Relaxed structures: NiVO4

Hydrostatic pressure was applied to NiVO4. The atoms and the lattice relaxed at each pressure.

NiVO4 (P2/c), at 1.5 GPa, spin-polarized, relaxed in r2SCAN (VASP):
{"group": "P2/c", "cell": {"a": 4.298, "b": 5.362, "c": 4.784, "beta": 90.9}, "sites": [["Ni", "2e", 0, 0.1489, 0.75], ["O", "4g", 0.2377, 0.1172, 0.4094], ["O", "4g", 0.2719, 0.3851, 0.9256], ["V", "2f", 0.5, 0.3286, 0.25]]}

NiVO4 (P2/c), at 1.5 GPa, spin-polarized, relaxed in PBEsol (VASP):
{"group": "P2/c", "cell": {"a": 4.253, "b": 5.345, "c": 4.764, "beta": 90.3}, "sites": [["Ni", "2e", 0, 0.1453, 0.75], ["O", "4g", 0.237, 0.1176, 0.4128], ["O", "4g", 0.2683, 0.3838, 0.9243], ["V", "2f", 0.5, 0.3359, 0.25]]}

NiVO4 (P2/c), at 3 GPa, spin-polarized, relaxed in r2SCAN (VASP):
{"group": "P2/c", "cell": {"a": 4.285, "b": 5.349, "c": 4.776, "beta": 90.94}, "sites": [["Ni", "2e", 0, 0.1487, 0.75], ["O", "4g", 0.2379, 0.1168, 0.4095], ["O", "4g", 0.271, 0.3853, 0.9252], ["V", "2f", 0.5, 0.329, 0.25]]}

NiVO4 (P2/c), at 3 GPa, spin-polarized, relaxed in PBEsol (VASP):
{"group": "P2/c", "cell": {"a": 4.239, "b": 5.334, "c": 4.756, "beta": 90.29}, "sites": [["Ni", "2e", 0, 0.1451, 0.75], ["O", "4g", 0.2374, 0.1174, 0.4131], ["O", "4g", 0.2673, 0.384, 0.9242], ["V", "2f", 0.5, 0.3367, 0.25]]}

NiVO4 (P2/c), at 4.5 GPa, spin-polarized, relaxed in r2SCAN (VASP):
{"group": "P2/c", "cell": {"a": 4.273, "b": 5.337, "c": 4.769, "beta": 90.97}, "sites": [["Ni", "2e", 0, 0.1486, 0.75], ["O", "4g", 0.2382, 0.1165, 0.4097], ["O", "4g", 0.2702, 0.3855, 0.925], ["V", "2f", 0.5, 0.3295, 0.25]]}

NiVO4 (P2/c), at 4.5 GPa, spin-polarized, relaxed in PBEsol (VASP):
{"group": "P2/c", "cell": {"a": 4.226, "b": 5.325, "c": 4.748, "beta": 90.26}, "sites": [["Ni", "2e", 0, 0.1451, 0.75], ["O", "4g", 0.2377, 0.1172, 0.4135], ["O", "4g", 0.2664, 0.3842, 0.924], ["V", "2f", 0.5, 0.3374, 0.25]]}

NiVO4 (P2/c), at 6 GPa, spin-polarized, relaxed in r2SCAN (VASP):
{"group": "P2/c", "cell": {"a": 4.263, "b": 5.326, "c": 4.761, "beta": 90.98}, "sites": [["Ni", "2e", 0, 0.1485, 0.75], ["O", "4g", 0.2384, 0.1161, 0.4099], ["O", "4g", 0.2694, 0.3858, 0.9248], ["V", "2f", 0.5, 0.3298, 0.25]]}

NiVO4 (P2/c), at 6 GPa, spin-polarized, relaxed in PBEsol (VASP):
{"group": "P2/c", "cell": {"a": 4.213, "b": 5.316, "c": 4.74, "beta": 90.24}, "sites": [["Ni", "2e", 0, 0.1448, 0.75], ["O", "4g", 0.2381, 0.117, 0.4139], ["O", "4g", 0.2654, 0.3843, 0.9238], ["V", "2f", 0.5, 0.3383, 0.25]]}
